Relaxed structures: PtPdSi

In PtPdSi, every Pd atom was replaced by Ni or Ir. Each began in the structure of PtPdSi, and the atoms and the lattice relaxed within its symmetry.

PtPdSi (F-43m), relaxed in LDA (VASP):
{"group": "F-43m", "cell": {"a": 5.64}, "sites": [["Pd", "4d", 0.25, 0.25, 0.75], ["Pt", "4c", 0.25, 0.25, 0.25], ["Si", "4a", 0, 0, 0]]}

PtPdSi (F-43m), relaxed in MS-PBEl (VASP):
{"group": "F-43m", "cell": {"a": 5.67}, "sites": [["Pd", "4d", 0.25, 0.25, 0.75], ["Pt", "4c", 0.25, 0.25, 0.25], ["Si", "4a", 0, 0, 0]]}

PtPdSi (F-43m), relaxed in LAK (VASP):
{"group": "F-43m", "cell": {"a": 5.764}, "sites": [["Pd", "4d", 0.25, 0.25, 0.75], ["Pt", "4c", 0.25, 0.25, 0.25], ["Si", "4a", 0, 0, 0]]}

PtNiSi (F-43m), relaxed in r2SCAN (VASP):
{"group": "F-43m", "cell": {"a": 5.5}, "sites": [["Ni", "4c", 0.25, 0.25, 0.25], ["Pt", "4d", 0.25, 0.25, 0.75], ["Si", "4a", 0, 0, 0]]}

PtNiSi (F-43m), relaxed in MS-PBEl (VASP):
{"group": "F-43m", "cell": {"a": 5.486}, "sites": [["Ni", "4c", 0.25, 0.25, 0.25], ["Pt", "4d", 0.25, 0.25, 0.75], ["Si", "4a", 0, 0, 0]]}

PtNiSi (F-43m), relaxed in LAK (VASP):
{"group": "F-43m", "cell": {"a": 5.551}, "sites": [["Ni", "4c", 0.25, 0.25, 0.25], ["Pt", "4d", 0.25, 0.25, 0.75], ["Si", "4a", 0, 0, 0]]}

PtIrSi (F-43m), relaxed in r2SCAN (VASP):
{"group": "F-43m", "cell": {"a": 5.644}, "sites": [["Ir", "4c", 0.25, 0.25, 0.25], ["Pt", "4d", 0.25, 0.25, 0.75], ["Si", "4a", 0, 0, 0]]}

PtIrSi (F-43m), relaxed in LDA (VASP):
{"group": "F-43m", "cell": {"a": 5.607}, "sites": [["Ir", "4d", 0.25, 0.25, 0.75], ["Pt", "4c", 0.25, 0.25, 0.25], ["Si", "4a", 0, 0, 0]]}

PtIrSi (F-43m), relaxed in MS-PBEl (VASP):
{"group": "F-43m", "cell": {"a": 5.619}, "sites": [["Ir", "4d", 0.25, 0.25, 0.75], ["Pt", "4c", 0.25, 0.25, 0.25], ["Si", "4a", 0, 0, 0]]}

PtIrSi (F-43m), relaxed in LAK (VASP):
{"group": "F-43m", "cell": {"a": 5.682}, "sites": [["Ir", "4c", 0.25, 0.25, 0.25], ["Pt", "4d", 0.25, 0.25, 0.75], ["Si", "4a", 0, 0, 0]]}

PtNiSi (F-43m), held on the lattice of PtPdSi, spin-polarized, relaxed in r2SCAN (VASP):
{"group": "F-43m", "cell": {"a": 5.694}, "sites": [["Ni", "4d", 0.25, 0.25, 0.75], ["Pt", "4c", 0.25, 0.25, 0.25], ["Si", "4a", 0, 0, 0]]}

PtNiSi (F-43m), held on the lattice of PtPdSi, spin-polarized, relaxed in PBEsol (Quantum ESPRESSO):
{"group": "F-43m", "cell": {"a": 5.663}, "sites": [["Ni", "4c", 0.25, 0.25, 0.25], ["Pt", "4d", 0.25, 0.25, 0.75], ["Si", "4a", 0, 0, 0]]}

PtNiSi (F-43m), held on the lattice of PtPdSi, spin-polarized, relaxed in MS-PBEl (VASP):
{"group": "F-43m", "cell": {"a": 5.67}, "sites": [["Ni", "4c", 0.25, 0.25, 0.25], ["Pt", "4d", 0.25, 0.25, 0.75], ["Si", "4a", 0, 0, 0]]}

PtNiSi (F-43m), held on the lattice of PtPdSi, spin-polarized, relaxed in LAK (VASP):
{"group": "F-43m", "cell": {"a": 5.764}, "sites": [["Ni", "4d", 0.25, 0.25, 0.75], ["Pt", "4c", 0.25, 0.25, 0.25], ["Si", "4a", 0, 0, 0]]}
